Relaxed structures: Y3IrNi2Al3

Films of Y3IrNi2Al3 with (10-10) faces were cut to different thicknesses. Each has the bulk's composition, and bare surfaces. Indices refer to the conventional cell of the ordered crystal (P-62m). The in-plane lattice was held at the bulk's, and all atoms relaxed.

Y3IrNi2Al3 (P-62m), relaxed in r2SCAN+rVV10:
{"group": "P-62m", "cell": {"a": 7.003, "c": 3.905}, "sites": [["Al", "3g", 0, 0.7611, 0.5], ["Ir", "1a", 0, 0, 0], ["Ni", "2d", "1/3", "2/3", 0.5], ["Y", "3f", 0, 0.4217, 0]]}

The (10-10) surface of Y3IrNi2Al3 (P-62m), 6.0 Å film, relaxed in r2SCAN:
9
Lattice="3.9046 0 0 0 7.0343 0 0 0 18.0808" pbc="T T F"
Y 0 2.009 6.631
Ni 1.952 0.02 7.236
Al 1.952 4.476 7.655
Al 1.952 1.772 9.04
Ir 0 3.366 9.04
Y 0 6.475 9.04
Al 1.952 4.476 10.426
Ni 1.952 0.02 10.845
Y 0 2.009 11.449

The (10-10) surface of Y3IrNi2Al3 (P-62m), 6.0 Å film, relaxed in PBEsol:
9
Lattice="3.8744 0 0 0 6.9777 0 0 0 18.0808" pbc="T T F"
Y 0 1.976 6.648
Ni 1.937 0.022 7.246
Al 1.937 4.45 7.632
Al 1.937 1.749 9.04
Ir 0 3.348 9.04
Y 0 6.43 9.04
Al 1.937 4.45 10.449
Ni 1.937 0.022 10.835
Y 0 1.976 11.433

The (10-10) surface of Y3IrNi2Al3 (P-62m), 6.0 Å film, relaxed in r2SCAN+rVV10:
9
Lattice="3.8987 0 0 0 7.0085 0 0 0 18.0808" pbc="T T F"
Y 0 1.997 6.63
Ni 1.949 0.019 7.24
Al 1.949 4.46 7.651
Al 1.949 1.766 9.04
Ir 0 3.356 9.04
Y 0 6.455 9.04
Al 1.949 4.46 10.43
Ni 1.949 0.019 10.841
Y 0 1.997 11.451

The (10-10) surface of Y3IrNi2Al3 (P-62m), 12.1 Å film, relaxed in r2SCAN:
18
Lattice="3.9046 0 0 0 7.0343 0 0 0 24.1237" pbc="T T F"
Y 0 2.008 6.596
Ni 1.952 0.043 7.225
Al 1.952 4.509 7.635
Al 1.952 1.802 9.033
Ir 0 3.437 8.973
Y 0 6.489 9.035
Al 1.952 4.337 10.465
Ni 1.952 7.013 11.061
Y 0 2.017 11.559
Y 0 5.534 12.564
Ni 1.952 3.496 13.063
Al 1.952 0.82 13.659
Y 0 2.971 15.089
Al 1.952 5.319 15.091
Ir 0 6.954 15.151
Al 1.952 0.992 16.489
Ni 1.952 3.56 16.898
Y 0 5.525 17.528

The (10-10) surface of Y3IrNi2Al3 (P-62m), 12.1 Å film, relaxed in PBEsol:
18
Lattice="3.8744 0 0 0 6.9777 0 0 0 24.1237" pbc="T T F"
Y 0 1.958 6.64
Ni 1.937 0.043 7.264
Al 1.937 4.481 7.623
Ir 0 3.418 8.979
Al 1.937 1.773 9.071
Y 0 6.432 9.062
Al 1.937 4.316 10.492
Ni 1.937 6.965 11.073
Y 0 2.013 11.561
Y 0 5.502 12.562
Ni 1.937 3.476 13.051
Al 1.937 0.827 13.632
Y 0 2.944 15.062
Al 1.937 5.262 15.053
Ir 0 6.907 15.144
Al 1.937 0.993 16.501
Ni 1.937 3.532 16.86
Y 0 5.447 17.484

The (10-10) surface of Y3IrNi2Al3 (P-62m), 12.1 Å film, relaxed in r2SCAN+rVV10:
18
Lattice="3.8987 0 0 0 7.0085 0 0 0 24.1237" pbc="T T F"
Y 0 1.996 6.604
Ni 1.949 0.041 7.239
Al 1.949 4.491 7.637
Al 1.949 1.795 9.043
Ir 0 3.427 8.983
Y 0 6.465 9.045
Al 1.949 4.324 10.472
Ni 1.949 6.989 11.064
Y 0 2.011 11.564
Y 0 5.515 12.559
Ni 1.949 3.484 13.06
Al 1.949 0.82 13.652
Y 0 2.961 15.079
Al 1.949 5.299 15.08
Ir 0 6.931 15.141
Al 1.949 0.987 16.487
Ni 1.949 3.545 16.885
Y 0 5.5 17.52

The (10-10) surface of Y3IrNi2Al3 (P-62m), 18.1 Å film, relaxed in r2SCAN:
27
Lattice="3.9046 0 0 0 7.0343 0 0 0 30.1666" pbc="T T F"
Y 0 2.015 6.591
Ni 1.952 0.052 7.206
Al 1.952 4.511 7.613
Al 1.952 1.811 9.019
Ir 0 3.451 8.953
Y 0 6.49 9.013
Al 1.952 4.338 10.443
Ni 1.952 7.006 11.011
Y 0 2.012 11.556
Y 0 5.542 12.536
Ni 1.952 3.511 13.033
Al 1.952 0.832 13.633
Y 0 2.964 15.083
Al 1.952 5.348 15.083
Ir 0 7.029 15.083
Al 1.952 0.832 16.534
Ni 1.952 3.511 17.134
Y 0 5.542 17.631
Y 0 2.012 18.61
Ni 1.952 7.006 19.155
Al 1.952 4.338 19.724
Al 1.952 1.811 21.148
Ir 0 3.451 21.214
Y 0 6.49 21.154
Al 1.952 4.511 22.554
Ni 1.952 0.052 22.961
Y 0 2.015 23.576

The (10-10) surface of Y3IrNi2Al3 (P-62m), 18.1 Å film, relaxed in PBEsol:
27
Lattice="3.8744 0 0 0 6.9777 0 0 0 30.1666" pbc="T T F"
Y 0 1.96 6.658
Ni 1.937 0.052 7.272
Al 1.937 4.487 7.622
Ir 0 3.437 8.978
Al 1.937 1.785 9.084
Y 0 6.435 9.07
Al 1.937 4.315 10.494
Ni 1.937 6.958 11.05
Y 0 2.008 11.581
Y 0 5.5 12.559
Ni 1.937 3.483 13.051
Al 1.937 0.835 13.624
Y 0 2.93 15.083
Al 1.937 5.278 15.083
Ir 0 6.966 15.083
Al 1.937 0.835 16.543
Ni 1.937 3.483 17.115
Y 0 5.5 17.608
Y 0 2.008 18.585
Ni 1.937 6.958 19.117
Al 1.937 4.315 19.672
Al 1.937 1.785 21.083
Y 0 6.435 21.097
Ir 0 3.437 21.189
Al 1.937 4.487 22.545
Ni 1.937 0.052 22.895
Y 0 1.96 23.509

The (10-10) surface of Y3IrNi2Al3 (P-62m), 18.1 Å film, relaxed in r2SCAN+rVV10:
27
Lattice="3.8987 0 0 0 7.0085 0 0 0 30.1666" pbc="T T F"
Y 0 2.003 6.606
Ni 1.949 0.049 7.229
Al 1.949 4.492 7.624
Al 1.949 1.803 9.039
Ir 0 3.438 8.974
Y 0 6.466 9.033
Al 1.949 4.325 10.46
Ni 1.949 6.982 11.029
Y 0 2.006 11.571
Y 0 5.522 12.543
Ni 1.949 3.5 13.041
Al 1.949 0.831 13.634
Y 0 2.954 15.083
Al 1.949 5.327 15.083
Ir 0 7.004 15.083
Al 1.949 0.831 16.532
Ni 1.949 3.5 17.125
Y 0 5.522 17.624
Y 0 2.006 18.596
Ni 1.949 6.982 19.138
Al 1.949 4.325 19.706
Al 1.949 1.803 21.128
Y 0 6.466 21.134
Ir 0 3.438 21.192
Al 1.949 4.492 22.543
Ni 1.949 0.049 22.937
Y 0 2.003 23.56
